Ba3AlO4F (I4/mcm)

Ba3AlO4F was built from Sr3AlO4F (I4/mcm) by replacing Sr by Ba.

Method
r2SCAN: meta-GGA DFT, gave the structure
HSE06: hybrid DFT, at the r2SCAN geometry
PBEsol: plane-wave DFT, relaxed for itself

Computing times, on virtual CPUs of a shared AMD EPYC server
Method | k-points | One run
r2SCAN | 5×5×5 | 63 s on 1 CPU
PBEsol | 5×5×5 | 36 s on 1 CPU
r2SCAN+D3(BJ)-ATM | 5×5×5 | 31 s on 1 CPU
DD-r2SCANH | 3×3×3 | 80 s on 2 CPUs
HSE06 | 3×3×3 | 45 s on 2 CPUs
One run is the wall time to compute the 18-atom cell from scratch, at fixed geometry with those k-points, plus any analysis of its bands, orbitals and charges, which differs between methods. One run of DD-r2SCANH leaves out the run for its permittivity. Semilocal runs correct the energies, forces and stresses of HSE06 for a coarse k-mesh, and a single run's time leaves them out.

The HSE06 k-mesh is coarse, which can put its gap about 0.05 eV off.

Structure
The crystal is tetragonal (I4/mcm). Its primitive cell in POSCAR format:
Ba3AlO4F
1.0
-3.6116 3.6116 5.7666
3.6116 -3.6116 5.7666
3.6116 3.6116 -5.7666
O F Al Ba
8 2 2 6
Direct
0.9832 0.4832 0.7721
0.0168 0.5168 0.2279
0.4832 0.7111 0.5
0.5168 0.2889 0.5
0.7111 0.2111 0.2279
0.2889 0.7889 0.7721
0.2111 0.9832 0.5
0.7889 0.0168 0.5
0 0 0
0.5 0.5 0
0.75 0.25 0.5
0.25 0.75 0.5
0.25 0.25 0
0.75 0.75 0
0.6697 0.1697 0.8393
0.3303 0.8303 0.1607
0.1697 0.3303 0.5
0.8303 0.6697 0.5

Al has 4 O at 1.78 Å.

Properties
Property | r2SCAN | HSE06 | PBEsol
Band gap (eV) | 4.49 | 5.48 | 4.00
Formation energy (eV/atom) | −3.270 | n/a | −3.058
Volume per atom (Å³) | 16.71 | n/a | 16.29
Mean static permittivity | 21.5 | n/a | 23.8
Bulk modulus (GPa) | n/a | n/a | 88
Harmonic-mean electron mass (m_e) | n/a | n/a | 0.971

In r2SCAN the valence edge is mainly O p; the conduction edge is mainly Ba d. The hybrid DD-r2SCANH in a DFT program disagrees on the band gap, giving 6.86 eV.

Stability
At 0 K, r2SCAN finds no imaginary vibration at the zone centre.